Relaxed structures: SrZrFe4Ge4

In SrZrFe4Ge4, the spins of the Fe atoms were started parallel, alternating in sign from one plane of Fe to the next, or absent. Indices refer to the conventional cell of the ordered crystal (C2/m). The atoms, the lattice and the sizes of the moments relaxed in each state.

SrZrFe4Ge4 (C2/m), spins ferromagnetic, relaxed in PBEsol (GPAW):
{"group": "C2/m", "cell": {"a": 11.178, "b": 4.052, "c": 7.642, "beta": 111.88}, "sites": [["Fe", "4i", 0.233, 0, 0.3862], ["Fe", "4i", 0.2472, 0, 0.7913], ["Ge", "4i", 0.0908, 0.5, 0.3285], ["Ge", "4i", 0.1579, 0.5, 0.844], ["Sr", "2a", 0, 0, 0], ["Zr", "2c", 0, 0, 0.5]]}

SrZrFe4Ge4 (C2/m), no spin, relaxed in PBEsol (GPAW):
{"group": "C2/m", "cell": {"a": 11.004, "b": 4.139, "c": 7.388, "beta": 111.31}, "sites": [["Fe", "4i", 0.2196, 0, 0.3937], ["Fe", "4i", 0.239, 0, 0.7755], ["Ge", "4i", 0.0909, 0.5, 0.3312], ["Ge", "4i", 0.1725, 0.5, 0.8515], ["Sr", "2a", 0, 0, 0], ["Zr", "2c", 0, 0, 0.5]]}
